Relaxed structures from a DFT study of interstitial Zn in TeO2 (P41212)

They can include metastable forms and reference structures, such as a clean host or a free molecule. Learned potentials proposed many of the starting structures, and made any amorphous part.

A periodic cell (O32Te16Zn, charge +1, net moment 1 μB), relaxed in DD-RSH-CAM:
49
Lattice="-9.6885 0 0 0 -9.6885 0 -4.8443 -4.8443 7.7035" pbc="T T T"
Te -9.436 -4.688 0.022
Te -4.602 -9.538 0.086
O -7.765 -1.515 0.405
Te -0.958 -9.276 0.475
O -7.946 -5.974 0.606
O -3.126 -6.011 0.582
O -3.196 -1.187 0.63
O -9.046 -8.669 1.204
O -4.147 -3.617 1.349
O -4.221 -8.388 1.486
O -8.939 -3.622 1.464
Te -2.686 -2.434 1.944
Te -7.376 -2.399 1.959
Te -2.639 -6.998 2.058
Te -7.356 -6.933 2.07
O -6.125 -10.368 2.392
O -10.913 -10.419 2.462
O -10.996 -5.517 2.483
O -6.206 -5.524 2.618
O -3.747 -11.524 3.321
O -8.482 -11.433 3.294
O -8.641 -6.594 3.34
O -3.759 -6.493 3.425
Te -9.76 -9.869 3.84
Te -5.036 -9.822 3.771
Te -9.867 -4.964 3.862
Te -5.007 -4.906 4.02
O -11.308 -3.497 4.138
O -11.334 -8.519 4.343
O -6.472 -8.435 4.314
O -6.61 -3.665 4.483
O -5.627 -10.883 5.164
O -10.244 -10.907 5.261
O -5.541 -6.052 5.344
O -10.455 -5.963 5.283
Te -12.084 -12.292 5.577
Te -7.133 -12.108 5.738
Te -11.898 -7.506 5.787
Te -7.004 -7.439 5.797
O -13.287 -4.065 5.814
O -8.224 -9.065 6.32
O -13.12 -9.043 6.364
O -8.246 -13.741 6.551
O -11.115 -13.051 7.044
O -10.635 -8.019 7.045
O -5.876 -12.497 7.07
O -5.868 -7.974 7.145
Zn -12.626 -14.268 7.581
Te -9.465 -9.558 7.595

A periodic cell (O32Te16Zn), relaxed in DD-RSH-CAM:
49
Lattice="-9.6885 0 0 0 -9.6885 0 -4.8443 -4.8443 7.7035" pbc="T T T"
Te -4.696 -9.439 0.01
O -7.792 -1.36 0.379
O -3.111 -6.069 0.543
O -8.092 -6.034 0.549
Te -1.022 -9.051 0.582
O -3.085 -1.182 0.585
O -4.078 -3.633 1.348
O -8.938 -3.598 1.393
O -4.25 -8.386 1.485
O -9.216 -8.329 1.515
Te -7.395 -2.302 1.888
Te -2.634 -2.341 1.944
Te -7.615 -7.131 1.97
Te -2.724 -7.008 2.09
O -6.163 -10.313 2.364
O -10.935 -10.375 2.523
O -6.331 -5.551 2.49
O -11.013 -5.474 2.467
O -8.533 -11.401 3.226
O -3.78 -11.447 3.272
O -8.647 -6.575 3.393
O -3.908 -6.371 3.367
Te -5.022 -9.802 3.712
Te -9.848 -4.931 3.802
Te -5.18 -4.858 3.769
Te -9.734 -9.841 3.858
O -11.223 -3.462 4.212
O -11.286 -8.424 4.309
O -6.494 -8.386 4.302
O -6.774 -3.611 4.341
O -5.649 -10.844 5.088
O -10.224 -10.79 5.323
O -10.422 -5.921 5.267
O -5.596 -5.914 5.263
Te -12.08 -12.512 5.732
Te -7.142 -12.105 5.694
Te -11.774 -7.426 5.763
Te -7.052 -7.408 5.769
O -13.095 -4.351 5.836
O -8.087 -9.051 6.397
O -13.026 -9.012 6.367
O -8.216 -13.704 6.55
O -5.727 -12.551 6.823
Zn -4.348 -5.713 6.857
O -10.519 -7.95 7.007
O -5.719 -7.759 7.017
O -10.837 -12.911 7.091
Te -9.414 -9.557 7.597
Te -14.26 -9.499 7.648
